Relaxed structures: CdZnGa4O8

In CdZnGa4O8, one Ga atom in 8 was replaced by Ni, Ge or Pb. All runs used one cell of 28 atoms, in which the atoms and the lattice relaxed.

Ni substituting for Ga in CdZnGa4O8 (F-43m), 1 in 8, spin-polarized, relaxed in PBEsol (VASP):
28
Lattice="-4.2439 -4.2439 0.0084 -4.2479 4.2479 0 0.0085 0.0085 -8.4567" pbc="T T T"
Cd -0.002 -0.002 -8.438
O -5.196 -0.948 -7.485
O -3.278 0.97 -7.493
Ga -3.173 -1.049 -7.384
Ga -5.297 1.075 -7.384
O -3.017 -3.017 -7.258
O -1.195 -1.195 -7.181
Zn -2.124 2.124 -6.331
O -3.005 -1.211 -5.421
O -5.459 1.243 -5.421
Ga -3.184 -3.184 -5.283
Ni -1.064 -1.064 -5.282
O -0.95 0.96 -5.192
O -3.288 3.298 -5.192
Cd -4.24 0.008 -4.239
O -3.286 -3.286 -3.258
O -0.962 -0.962 -3.314
Ga -1.065 1.059 -3.187
Ga -3.189 3.183 -3.187
O -5.454 -1.206 -3.021
O -3.033 1.215 -3.025
Zn -2.121 -2.121 -2.134
O -1.209 1.208 -1.206
O -3.04 3.038 -1.206
Ga -5.307 -1.059 -1.054
Ga -3.181 1.067 -1.058
O -3.273 -0.956 -0.951
O -5.204 0.975 -0.951

Ge substituting for Ga in CdZnGa4O8 (F-43m), 1 in 8, relaxed in PBEsol (VASP):
28
Lattice="-4.2691 -4.2691 0.0069 -4.2755 4.2755 0 0.0069 0.0069 -8.538" pbc="T T T"
Cd -4.245 -4.245 -8.525
O -3.309 0.967 -7.575
Ga -3.203 -1.054 -7.483
O -5.226 -0.951 -7.55
Ga -5.329 1.072 -7.483
O -3.024 -3.024 -7.29
O -1.185 -1.185 -7.256
Zn -2.143 2.133 -6.433
O -2.987 -1.189 -5.461
O -5.464 1.288 -5.461
Ga -3.195 -3.195 -5.326
Ge -1.064 -1.064 -5.338
O -0.977 0.913 -5.256
O -3.362 3.298 -5.256
Cd -4.269 0.007 -4.256
O -0.984 -0.984 -3.37
O -3.317 -3.317 -3.317
Ga -1.073 1.079 -3.185
Ga -3.197 3.202 -3.185
O -5.494 -1.218 -3.057
O -3.048 1.227 -3.049
Zn -2.149 -2.149 -2.128
O -1.22 1.218 -1.217
O -3.058 3.056 -1.217
Ga -5.342 -1.066 -1.063
Ga -3.205 1.071 -1.071
O -3.303 -0.966 -0.959
O -5.242 0.973 -0.959

Pb substituting for Ga in CdZnGa4O8 (F-43m), 1 in 8, relaxed in PBEsol (VASP):
28
Lattice="-4.3601 -4.3601 -0.084 -4.2831 4.2831 0 -0.0839 -0.0839 -8.6163" pbc="T T T"
O -5.41 -1.127 -7.775
Ga -3.395 -1.238 -7.654
O -3.433 0.85 -7.678
Ga -5.521 0.888 -7.654
O -1.428 -1.428 -7.644
O -3.241 -3.241 -7.462
Zn -6.549 -2.266 -6.586
O -3.368 -1.369 -5.67
O -5.652 0.915 -5.67
Ga -3.333 -3.333 -5.462
Pb -1.152 -1.152 -5.397
O -5.343 -3.254 -5.296
O -7.537 -1.06 -5.296
Cd -4.308 -0.025 -4.286
O -3.368 -3.368 -3.39
Ga -5.41 -3.251 -3.245
Ga -7.534 -1.127 -3.245
O -5.558 -1.275 -3.105
O -0.931 -0.931 -3.107
O -3.068 1.215 -3.081
Zn -2.19 -2.19 -2.133
O -5.6 -3.125 -1.288
O -7.408 -1.316 -1.288
Ga -5.423 -1.14 -1.15
Ga -3.231 1.052 -1.086
O -3.393 -1.007 -1.041
O -5.29 0.89 -1.041
Cd -0.01 -0.01 -0.017
